Relaxed structures: RhCoAl2

In RhCoAl2, one Rh atom in 8 was replaced by Mn, Ni or Cu. All runs used one cell of 32 atoms, in which the atoms and the lattice relaxed.

Mn substituting for Rh in RhCoAl2 (P4/mmm), 1 in 8, relaxed in PBE (VASP):
{"group": "I4/mmm", "cell": {"a": 8.268, "c": 11.754}, "sites": [["Al", "16n", 0, 0.2449, 0.3782], ["Al", "16n", 0, 0.2504, 0.1254], ["Co", "8f", 0.25, 0.25, 0.25], ["Co", "8h", 0.2485, 0.2485, 0], ["Mn", "2b", 0, 0, 0.5], ["Rh", "2a", 0, 0, 0], ["Rh", "4c", 0, 0.5, 0], ["Rh", "4d", 0, 0.5, 0.25], ["Rh", "4e", 0, 0, 0.2488]]}

Ni substituting for Rh in RhCoAl2 (P4/mmm), 1 in 8, spin-polarized, relaxed in PBE (VASP):
{"group": "I4/mmm", "cell": {"a": 8.268, "c": 11.774}, "sites": [["Al", "16n", 0, 0.2473, 0.3768], ["Al", "16n", 0, 0.2501, 0.1251], ["Co", "8f", 0.25, 0.25, 0.25], ["Co", "8h", 0.2494, 0.2494, 0.5], ["Ni", "2b", 0, 0, 0.5], ["Rh", "2a", 0, 0, 0], ["Rh", "4c", 0, 0.5, 0], ["Rh", "4d", 0, 0.5, 0.25], ["Rh", "4e", 0, 0, 0.2507]]}

Cu substituting for Rh in RhCoAl2 (P4/mmm), 1 in 8, spin-polarized, relaxed in PBE (VASP):
{"group": "I4/mmm", "cell": {"a": 8.283, "c": 11.794}, "sites": [["Al", "16n", 0, 0.2489, 0.3758], ["Al", "16n", 0, 0.2495, 0.1248], ["Co", "8f", 0.25, 0.25, 0.25], ["Co", "8h", 0.2498, 0.2498, 0.5], ["Cu", "2b", 0, 0, 0.5], ["Rh", "2a", 0, 0, 0], ["Rh", "4c", 0, 0.5, 0], ["Rh", "4d", 0, 0.5, 0.25], ["Rh", "4e", 0, 0, 0.2504]]}
